Relaxed structures: ZnSb

The amount of Ga in ZnSb was varied, by putting it in place of one Zn atom in cells of 32 and 16 atoms. In each cell the atoms and the lattice relaxed.

Ga substituting for Zn in ZnSb (Pbca), 6.25% Ga, relaxed in r2SCAN:
32
Lattice="-6.2054 -0.0004 -7.7459 -6.2399 -0.0144 7.7735 6.2323 8.1692 -0.0211" pbc="T T T"
Sb -0.863 7.284 -7.125
Zn 0.244 7.13 -4.676
Zn -2.849 5.123 -4.645
Sb -3.996 0.889 -4.529
Sb -5.328 4.965 -3.231
Sb 0.898 4.973 -3.226
Sb -2.202 7.283 -3.22
Zn -6.455 1.05 -3.056
Zn -3.352 3.031 -3.067
Zn -6.45 5.113 -0.818
Zn -0.231 5.109 -0.8
Zn -3.333 7.128 -0.803
Ga 2.869 7.083 -0.848
Sb -2.223 3.201 -0.659
Sb -5.349 0.919 -0.634
Sb -8.441 3.199 -0.626
Sb -3.993 4.968 0.64
Sb -0.864 7.281 0.638
Sb 2.191 4.917 0.709
Zn -9.104 1.04 0.83
Zn -2.857 1.083 0.84
Zn 0.219 2.984 0.818
Zn -6.008 3.074 0.845
Zn 0.315 7.11 3.017
Zn -2.904 5.087 3.062
Sb -3.976 0.893 3.245
Sb -0.898 3.192 3.232
Sb -7.113 3.183 3.261
Sb -2.196 7.262 4.455
Zn -6.445 1.013 4.669
Zn -3.35 3.044 4.71
Sb -5.364 0.857 7.094

Ga substituting for Zn in ZnSb (Pbca), 6.25% Ga, relaxed in PBEsol:
32
Lattice="-6.1373 -0.0021 -7.6878 -6.1645 -0.0155 7.7096 6.1624 8.092 -0.018" pbc="T T T"
Sb -0.866 7.205 -7.055
Zn -2.785 5.083 -4.614
Zn 0.26 7.061 -4.648
Sb -3.962 0.888 -4.505
Sb -5.257 4.926 -3.194
Sb 0.895 4.941 -3.189
Sb -2.164 7.205 -3.178
Zn -6.4 1.04 -3.023
Zn -3.339 2.999 -3.043
Ga 2.807 7.001 -0.861
Zn -6.401 5.071 -0.819
Zn -0.25 5.065 -0.798
Zn -3.316 7.057 -0.802
Sb -2.188 3.158 -0.674
Sb -5.276 0.923 -0.636
Sb -8.336 3.157 -0.633
Sb -3.954 4.929 0.639
Sb -0.865 7.203 0.648
Sb 2.155 4.886 0.723
Zn -8.979 1.033 0.826
Zn -2.797 1.073 0.834
Zn -5.916 3.046 0.844
Zn 0.227 2.953 0.816
Zn -2.853 5.031 3.027
Zn 0.357 7.032 2.978
Sb -3.934 0.899 3.208
Sb -7.037 3.136 3.226
Sb -0.895 3.148 3.2
Sb -2.151 7.173 4.419
Zn -6.384 0.995 4.633
Zn -3.336 3.013 4.684
Sb -5.289 0.861 7.027

Ga substituting for Zn in ZnSb (Pbca), 12.5% Ga, relaxed in r2SCAN:
16
Lattice="6.236 0.0012 -0.0452 0.0564 0.0104 -7.7913 0.0013 8.19 -0.0111" pbc="T T T"
Sb 5.435 7.318 -7.217
Sb 2.23 4.926 -7.11
Zn 3.426 1.095 -6.985
Zn 0.225 3.043 -6.932
Zn 3.369 5.125 -4.711
Zn 0.322 7.16 -4.739
Sb 2.283 0.908 -4.575
Sb 5.361 3.219 -4.559
Sb 4.086 7.308 -3.349
Zn 6.047 1.051 -3.155
Sb 0.916 4.999 -3.249
Zn 2.903 3.06 -3.104
Zn 5.999 5.128 -0.877
Ga 2.881 7.114 -0.864
Sb 0.869 0.928 -0.668
Sb 3.997 3.231 -0.685

Ga substituting for Zn in ZnSb (Pbca), 12.5% Ga, relaxed in PBEsol:
16
Lattice="6.1696 0.007 -0.0145 0.018 -0.0047 -7.7103 0.009 8.0959 0.0049" pbc="T T T"
Sb 5.35 7.206 -7.071
Sb 2.174 4.905 -7.009
Zn 3.404 1.066 -6.877
Zn 0.222 3.013 -6.869
Zn 0.366 7.046 -4.69
Zn 3.344 5.056 -4.648
Sb 2.223 0.904 -4.522
Sb 5.284 3.162 -4.503
Sb 4.026 7.196 -3.257
Sb 0.896 4.934 -3.187
Zn 5.917 1.024 -3.086
Zn 2.819 3.009 -3.038
Zn 5.893 5.077 -0.835
Ga 2.837 7.071 -0.814
Sb 0.857 0.942 -0.681
Sb 3.961 3.173 -0.672
